Relaxed structures: HfZrS4

In a sheet of HfZrS4, a fraction x of the S atoms was replaced by Se. Every composition used one cell of 6 atoms with 4 of these sites, and the atoms and the in-plane lattice relaxed.

A sheet of HfZrSeS3, relaxed in PBEsol (GPAW):
6
Lattice="6.2988 0 0 0 3.6446 0 0 0 15.9585" pbc="T T F"
S 2.128 0 6.517
S 5.226 1.822 6.52
Zr 0.009 0 7.941
Hf 3.134 1.822 7.94
S 1.055 1.822 9.38
Se 4.195 0 9.577

A sheet of HfZrSe3S, relaxed in PBEsol (GPAW):
6
Lattice="6.392 0 0 0 3.6991 0 0 0 16.0385" pbc="T T F"
Se 5.306 1.85 6.392
S 2.154 0 6.598
Zr 0.013 0 7.977
Hf 3.18 1.85 7.982
Se 4.262 0 9.58
Se 1.064 1.85 9.587
